Magnetic moments of Mn2Sn2Ge (Cmce)

The starting structure is that of V2GaSn2 (Cmce), with V replaced by Mn, and Ga replaced by Ge.

Method
VASP relaxed the atoms and the lattice in PBE, with PBE PAW potentials (Mn_pv, Ge_d, Sn_d), a 520 eV cutoff, Gaussian smearing of 0.1 eV and 5×5×4 k-points along the computed cell's own vectors. The spins are collinear and spin–orbit coupling is left out, so no moment has an orbital part. An atom's moment is the part within a sphere round it, so the atoms' moments needn't add up to the cell's. In a test, such moments on V to Ni lay typically 0.2 to 0.4 μB from measured ordered moments. In a test, a search of spin orders like the one below ended with antiparallel spins for three in four known antiferromagnets, and with parallel ones for seven in eight ferromagnets.

Computing times, on virtual CPUs of a shared Intel Xeon server
Method | k-points | Work | Runs | Total CPU time
PBE (VASP) | 5×5×4 | 1 cell of 20 atoms, relaxed | 5 | 11 h
A total includes any relaxation, mostly from another method's geometry, and further runs for band edges, spin states, other properties or references, whose cells and meshes can differ.

The PBE formation energy is against the pure elements, each relaxed by the same method, and has no fitted corrections. In a test on known compounds, such values lay typically 0.05 eV per atom from measured enthalpies, and over 0.18 in one case of ten.

Structure
The crystal is orthorhombic, Cmce (No. 64), with a = 5.806 Å, b = 18.413 Å, c = 6.707 Å. These and the sites are of the conventional cell, and the computed one has 20 atoms.

Element | Site | Position | Spin moment in PBE (μB)
Mn | 8f | 0, 0.4282, 0.4661 | 2.82
Mn | 8e | 1/4, 0.1622, 1/4 | 2.73
Ge | 8e | 1/4, 0.0214, 1/4 | −0.08
Sn | 8f | 0, 0.2799, 0.4269 | −0.12
Sn | 8f | 0, 0.3889, 0.0697 | −0.10

Results
Net spin moment of the 20-atom cell: PBE gives 21.00 μB
Formation energy: PBE gives 0.060 eV/atom
Volume: PBE gives 17.93 Å³ per atom

In PBE the state given has parallel spins, and no gap or one of under 0.1 eV. Its spins started with sizes of 4 μB on Mn. The crystal was first relaxed from a start with parallel spins, and two other patterns of signs were then tried at that geometry. The first state is the one given. The nearest other had antiparallel spins that cancel, and lay 90 meV per atom of Mn above it. An order that wasn't tried may lie lower. The relaxation kept the symmetry of the atoms and their starting spins. Any distortions of under 0.02 Å were then averaged out.

As the formation energy is positive, the crystal is unstable against its elements in this method.